Relaxed structures: NbW2CN2

A uniaxial stress strained NbW2CN2 along [0001]. Positive strain is tensile. Indices refer to the conventional cell of the ordered crystal (P-6m2). The atoms and the rest of the lattice relaxed, so that the only stress is the imposed one.

NbW2CN2 (P-6m2), -2.4% uniaxial strain along [0001], relaxed in LDA (VASP):
{"group": "P-6m2", "cell": {"a": 2.905, "c": 8.267}, "sites": [["C", "1e", "2/3", "1/3", 0], ["N", "2i", "2/3", "1/3", 0.3295], ["Nb", "1b", 0, 0, 0.5], ["W", "2g", 0, 0, 0.1651]]}

NbW2CN2 (P-6m2), -1.2% uniaxial strain along [0001], relaxed in LDA (VASP):
{"group": "P-6m2", "cell": {"a": 2.896, "c": 8.369}, "sites": [["C", "1e", "2/3", "1/3", 0], ["N", "2i", "2/3", "1/3", 0.329], ["Nb", "1b", 0, 0, 0.5], ["W", "2g", 0, 0, 0.1649]]}

NbW2CN2 (P-6m2), +1.2% uniaxial strain along [0001], relaxed in LDA (VASP):
{"group": "P-6m2", "cell": {"a": 2.88, "c": 8.572}, "sites": [["C", "1e", "2/3", "1/3", 0], ["N", "2i", "2/3", "1/3", 0.3277], ["Nb", "1b", 0, 0, 0.5], ["W", "2g", 0, 0, 0.1645]]}

NbW2CN2 (P-6m2), +2.4% uniaxial strain along [0001], relaxed in LDA (VASP):
{"group": "P-6m2", "cell": {"a": 2.872, "c": 8.674}, "sites": [["C", "1e", "2/3", "1/3", 0], ["N", "2i", "2/3", "1/3", 0.327], ["Nb", "1b", 0, 0, 0.5], ["W", "2g", 0, 0, 0.1642]]}

NbW2CN2 (P-6m2), +2.4% uniaxial strain along [0001], other dimensions held, relaxed in LDA (VASP):
{"group": "P-6m2", "cell": {"a": 2.888, "c": 8.674}, "sites": [["C", "1e", "2/3", "1/3", 0], ["N", "2i", "2/3", "1/3", 0.327], ["Nb", "1b", 0, 0, 0.5], ["W", "2g", 0, 0, 0.1642]]}
